Relaxed structures: Ba2SnO4

In Ba2SnO4, one Sn atom in 5 was replaced by Zr, Hf or Ir. All runs used one cell of 35 atoms, in which the atoms and the lattice relaxed.

Zr substituting for Sn in Ba2SnO4 (I4/mmm), 1 in 5, relaxed in r2SCAN:
{"group": "I4/m", "cell": {"a": 9.305, "c": 13.363}, "sites": [["Ba", "4e", 0, 0, 0.3547], ["Ba", "16i", 0.1006, 0.301, 0.1469], ["O", "4c", 0, 0.5, 0], ["O", "4e", 0, 0, 0.1579], ["O", "8h", 0.1003, 0.799, 0], ["O", "8h", 0.1004, 0.7993, 0.5], ["O", "16i", 0.1, 0.3007, 0.3449], ["Sn", "8h", 0.0998, 0.3002, 0.5], ["Zr", "2a", 0, 0, 0]]}

Zr substituting for Sn in Ba2SnO4 (I4/mmm), 1 in 5, relaxed in PBEsol:
{"group": "I4/m", "cell": {"a": 9.279, "c": 13.211}, "sites": [["Ba", "4e", 0, 0, 0.355], ["Ba", "16i", 0.1004, 0.3008, 0.1467], ["O", "4c", 0, 0.5, 0], ["O", "4e", 0, 0, 0.1592], ["O", "8h", 0.0999, 0.7998, 0], ["O", "8h", 0.1004, 0.799, 0.5], ["O", "16i", 0.1004, 0.3008, 0.343], ["Sn", "8h", 0.1002, 0.3003, 0.5], ["Zr", "2a", 0, 0, 0]]}

Zr substituting for Sn in Ba2SnO4 (I4/mmm), 1 in 5, relaxed in HSE06:
{"group": "I4/m", "cell": {"a": 9.29, "c": 13.31}, "sites": [["Ba", "4e", 0, 0, 0.3548], ["Ba", "16i", 0.1007, 0.3012, 0.1466], ["O", "4c", 0, 0.5, 0], ["O", "4e", 0, 0, 0.1577], ["O", "8h", 0.1002, 0.7992, 0], ["O", "8h", 0.1003, 0.7993, 0.5], ["O", "16i", 0.1, 0.3007, 0.345], ["Sn", "8h", 0.1, 0.3002, 0.5], ["Zr", "2a", 0, 0, 0]]}

Hf substituting for Sn in Ba2SnO4 (I4/mmm), 1 in 5, relaxed in r2SCAN:
{"group": "I4/m", "cell": {"a": 9.293, "c": 13.363}, "sites": [["Ba", "4e", 0, 0, 0.3545], ["Ba", "16i", 0.1005, 0.3007, 0.1469], ["Hf", "2a", 0, 0, 0], ["O", "4c", 0, 0.5, 0], ["O", "4e", 0, 0, 0.157], ["O", "8h", 0.0997, 0.8001, 0], ["O", "8h", 0.1003, 0.7992, 0.5], ["O", "16i", 0.1005, 0.3007, 0.345], ["Sn", "8h", 0.1003, 0.3003, 0.5]]}

Hf substituting for Sn in Ba2SnO4 (I4/mmm), 1 in 5, relaxed in PBEsol:
{"group": "I4/m", "cell": {"a": 9.27, "c": 13.211}, "sites": [["Ba", "4e", 0, 0, 0.3548], ["Ba", "16i", 0.1003, 0.3005, 0.1467], ["Hf", "2a", 0, 0, 0], ["O", "4c", 0, 0.5, 0], ["O", "4e", 0, 0, 0.1585], ["O", "8h", 0.0994, 0.8007, 0], ["O", "8h", 0.1002, 0.799, 0.5], ["O", "16i", 0.1009, 0.3008, 0.3431], ["Sn", "8h", 0.1006, 0.3004, 0.5]]}

Hf substituting for Sn in Ba2SnO4 (I4/mmm), 1 in 5, relaxed in HSE06:
{"group": "I4/m", "cell": {"a": 9.282, "c": 13.31}, "sites": [["Ba", "4e", 0, 0, 0.3547], ["Ba", "16i", 0.1006, 0.301, 0.1466], ["Hf", "2a", 0, 0, 0], ["O", "4c", 0, 0.5, 0], ["O", "4e", 0, 0, 0.1574], ["O", "8h", 0.0998, 0.7999, 0], ["O", "8h", 0.1003, 0.7993, 0.5], ["O", "16i", 0.1004, 0.3008, 0.345], ["Sn", "8h", 0.1003, 0.3003, 0.5]]}

Ir substituting for Sn in Ba2SnO4 (I4/mmm), 1 in 5, spin-polarized, relaxed in r2SCAN:
{"group": "I4/m", "cell": {"a": 9.269, "c": 13.261}, "sites": [["Ba", "4e", 0, 0, 0.3536], ["Ba", "16i", 0.098, 0.2961, 0.1449], ["Ir", "2a", 0, 0, 0], ["O", "4c", 0, 0.5, 0], ["O", "4e", 0, 0, 0.1528], ["O", "8h", 0.0988, 0.8027, 0], ["O", "8h", 0.0999, 0.8002, 0.5], ["O", "16i", 0.1017, 0.2997, 0.3449], ["Sn", "8h", 0.1001, 0.3, 0.5]]}

Ir substituting for Sn in Ba2SnO4 (I4/mmm), 1 in 5, spin-polarized, relaxed in PBEsol:
{"group": "I4/m", "cell": {"a": 9.243, "c": 13.108}, "sites": [["Ba", "4e", 0, 0, 0.3536], ["Ba", "16i", 0.0978, 0.2957, 0.1447], ["Ir", "2a", 0, 0, 0], ["O", "4c", 0, 0.5, 0], ["O", "4e", 0, 0, 0.154], ["O", "8h", 0.0984, 0.8039, 0], ["O", "8h", 0.0997, 0.8001, 0.5], ["O", "16i", 0.1026, 0.2998, 0.3431], ["Sn", "8h", 0.1005, 0.3001, 0.5]]}

Ir substituting for Sn in Ba2SnO4 (I4/mmm), 1 in 5, spin-polarized, relaxed in r2SCAN+D3(BJ):
{"group": "I4/m", "cell": {"a": 9.236, "c": 13.223}, "sites": [["Ba", "4e", 0, 0, 0.3532], ["Ba", "16i", 0.098, 0.2963, 0.1452], ["Ir", "2a", 0, 0, 0], ["O", "4c", 0, 0.5, 0], ["O", "4e", 0, 0, 0.1531], ["O", "8h", 0.0988, 0.8026, 0], ["O", "8h", 0.1, 0.8002, 0.5], ["O", "16i", 0.1015, 0.2998, 0.3446], ["Sn", "8h", 0.1, 0.3, 0.5]]}
